Relaxed structures: Ba3HfTi2O9

A uniaxial stress strained Ba3HfTi2O9 along [001]. Positive strain is tensile. The atoms and the rest of the lattice relaxed, so that the only stress is the imposed one.

Ba3HfTi2O9 (P4mm), unstable to distortion according to a learned potential, relaxed in PBE:
{"group": "P4mm", "cell": {"a": 4.087, "c": 12.329}, "sites": [["Ba", "1b", 0.5, 0.5, 0.1857], ["Ba", "1b", 0.5, 0.5, 0.5379], ["Ba", "1b", 0.5, 0.5, 0.8603], ["Hf", "1a", 0, 0, 0.3637], ["O", "1a", 0, 0, 0.1777], ["O", "1a", 0, 0, 0.5293], ["O", "1a", 0, 0, 0.8524], ["O", "2c", 0, 0.5, 0.0191], ["O", "2c", 0, 0.5, 0.3507], ["O", "2c", 0, 0.5, 0.6929], ["Ti", "1a", 0, 0, 0.0271], ["Ti", "1a", 0, 0, 0.7004]]}

Ba3HfTi2O9 (P4mm), -1% uniaxial strain along [001], relaxed in PBE:
{"group": "P4mm", "cell": {"a": 4.098, "c": 12.206}, "sites": [["Ba", "1b", 0.5, 0.5, 0.1843], ["Ba", "1b", 0.5, 0.5, 0.5361], ["Ba", "1b", 0.5, 0.5, 0.8592], ["Hf", "1a", 0, 0, 0.3617], ["O", "1a", 0, 0, 0.1791], ["O", "1a", 0, 0, 0.5307], ["O", "1a", 0, 0, 0.8541], ["O", "2c", 0, 0.5, 0.0196], ["O", "2c", 0, 0.5, 0.3528], ["O", "2c", 0, 0.5, 0.6933], ["Ti", "1a", 0, 0, 0.025], ["Ti", "1a", 0, 0, 0.6984]]}

Ba3HfTi2O9 (P4mm), -2% uniaxial strain along [001], relaxed in PBE:
{"group": "P4mm", "cell": {"a": 4.108, "c": 12.082}, "sites": [["Ba", "1b", 0.5, 0.5, 0.1817], ["Ba", "1b", 0.5, 0.5, 0.5331], ["Ba", "1b", 0.5, 0.5, 0.8574], ["Hf", "1a", 0, 0, 0.3574], ["O", "1a", 0, 0, 0.1814], ["O", "1a", 0, 0, 0.5332], ["O", "1a", 0, 0, 0.8573], ["O", "2c", 0, 0.5, 0.0205], ["O", "2c", 0, 0.5, 0.3573], ["O", "2c", 0, 0.5, 0.6941], ["Ti", "1a", 0, 0, 0.0206], ["Ti", "1a", 0, 0, 0.6942]]}

Ba3HfTi2O9 (P4mm), -2% uniaxial strain along [001], relaxed in r2SCAN+rVV10:
{"group": "P4/mmm", "cell": {"a": 4.08, "c": 11.837}, "sites": [["Ba", "1d", 0.5, 0.5, 0.5], ["Ba", "2h", 0.5, 0.5, 0.1748], ["Hf", "1a", 0, 0, 0], ["O", "1b", 0, 0, 0.5], ["O", "2f", 0, 0.5, 0], ["O", "2g", 0, 0, 0.1756], ["O", "4i", 0, 0.5, 0.3367], ["Ti", "2g", 0, 0, 0.3368]]}

Ba3HfTi2O9 (P4mm), -3% uniaxial strain along [001], relaxed in PBE:
{"group": "P4/mmm", "cell": {"a": 4.119, "c": 11.959}, "sites": [["Ba", "1d", 0.5, 0.5, 0.5], ["Ba", "2h", 0.5, 0.5, 0.1756], ["Hf", "1a", 0, 0, 0], ["O", "1b", 0, 0, 0.5], ["O", "2f", 0, 0.5, 0], ["O", "2g", 0, 0, 0.1758], ["O", "4i", 0, 0.5, 0.3368], ["Ti", "2g", 0, 0, 0.3369]]}

Ba3HfTi2O9 (P4mm), -3% uniaxial strain along [001], relaxed in r2SCAN+rVV10:
{"group": "P4/mmm", "cell": {"a": 4.09, "c": 11.716}, "sites": [["Ba", "1d", 0.5, 0.5, 0.5], ["Ba", "2h", 0.5, 0.5, 0.1748], ["Hf", "1a", 0, 0, 0], ["O", "1b", 0, 0, 0.5], ["O", "2f", 0, 0.5, 0], ["O", "2g", 0, 0, 0.1756], ["O", "4i", 0, 0.5, 0.3367], ["Ti", "2g", 0, 0, 0.3369]]}

Ba3HfTi2O9 (P4mm), -3% uniaxial strain along [001], other dimensions held, relaxed in PBE:
{"group": "P4/mmm", "cell": {"a": 4.087, "c": 11.959}, "sites": [["Ba", "1d", 0.5, 0.5, 0.5], ["Ba", "2h", 0.5, 0.5, 0.1754], ["Hf", "1a", 0, 0, 0], ["O", "1b", 0, 0, 0.5], ["O", "2f", 0, 0.5, 0], ["O", "2g", 0, 0, 0.1758], ["O", "4i", 0, 0.5, 0.3368], ["Ti", "2g", 0, 0, 0.3369]]}

Ba3HfTi2O9 (P4mm), -3% uniaxial strain along [001], other dimensions held, relaxed in r2SCAN+rVV10:
{"group": "P4/mmm", "cell": {"a": 4.059, "c": 11.716}, "sites": [["Ba", "1d", 0.5, 0.5, 0.5], ["Ba", "2h", 0.5, 0.5, 0.1746], ["Hf", "1a", 0, 0, 0], ["O", "1b", 0, 0, 0.5], ["O", "2f", 0, 0.5, 0], ["O", "2g", 0, 0, 0.1755], ["O", "4i", 0, 0.5, 0.3366], ["Ti", "2g", 0, 0, 0.3369]]}
